Relaxed structures: TlGaTi2S6

A uniaxial stress strained TlGaTi2S6 along [100]. Positive strain is tensile. Indices refer to the conventional cell of the ordered crystal (Pmm2). The atoms and the rest of the lattice relaxed, so that the only stress is the imposed one.

TlGaTi2S6 (Pmm2), -0.5% uniaxial strain along [100], relaxed in PBEsol (GPAW):
{"group": "Pmm2", "cell": {"a": 4.76, "b": 9.428, "c": 5.065}, "sites": [["Ga", "1b", 0, 0.5, 0.6347], ["S", "1c", 0.5, 0, 0.5218], ["S", "1d", 0.5, 0.5, 0.5813], ["S", "2g", 0, 0.2663, 0.5341], ["S", "2h", 0.5, 0.2421, 0.0015], ["Ti", "2h", 0.5, 0.2401, 0.4216], ["Tl", "1a", 0, 0, 0.9675]]}

TlGaTi2S6 (Pmm2), -1% uniaxial strain along [100], relaxed in PBEsol (GPAW):
{"group": "Pmm2", "cell": {"a": 4.736, "b": 9.433, "c": 5.092}, "sites": [["Ga", "1b", 0, 0.5, 0.6359], ["S", "1c", 0.5, 0, 0.5204], ["S", "1d", 0.5, 0.5, 0.5792], ["S", "2g", 0, 0.2661, 0.5361], ["S", "2h", 0.5, 0.2423, 0.0025], ["Ti", "2h", 0.5, 0.2398, 0.4203], ["Tl", "1a", 0, 0, 0.9664]]}

TlGaTi2S6 (Pmm2), -1.5% uniaxial strain along [100], relaxed in PBEsol (GPAW):
{"group": "Pmm2", "cell": {"a": 4.712, "b": 9.37, "c": 5.233}, "sites": [["Ga", "1b", 0, 0.5, 0.6317], ["S", "1c", 0.5, 0, 0.5214], ["S", "1d", 0.5, 0.5, 0.5772], ["S", "2g", 0, 0.264, 0.5384], ["S", "2h", 0.5, 0.2416, 0.0106], ["Ti", "2h", 0.5, 0.2399, 0.4162], ["Tl", "1a", 0, 0, 0.9591]]}

TlGaTi2S6 (Pmm2), -1.5% uniaxial strain along [100], other dimensions held, relaxed in PBEsol (GPAW):
{"group": "Pmm2", "cell": {"a": 4.712, "b": 9.419, "c": 5.046}, "sites": [["Ga", "1b", 0, 0.5, 0.6441], ["S", "1c", 0.5, 0, 0.5186], ["S", "1d", 0.5, 0.5, 0.5792], ["S", "2g", 0, 0.2662, 0.5367], ["S", "2h", 0.5, 0.2433, 0.9981], ["Ti", "2h", 0.5, 0.24, 0.4199], ["Tl", "1a", 0, 0, 0.9683]]}
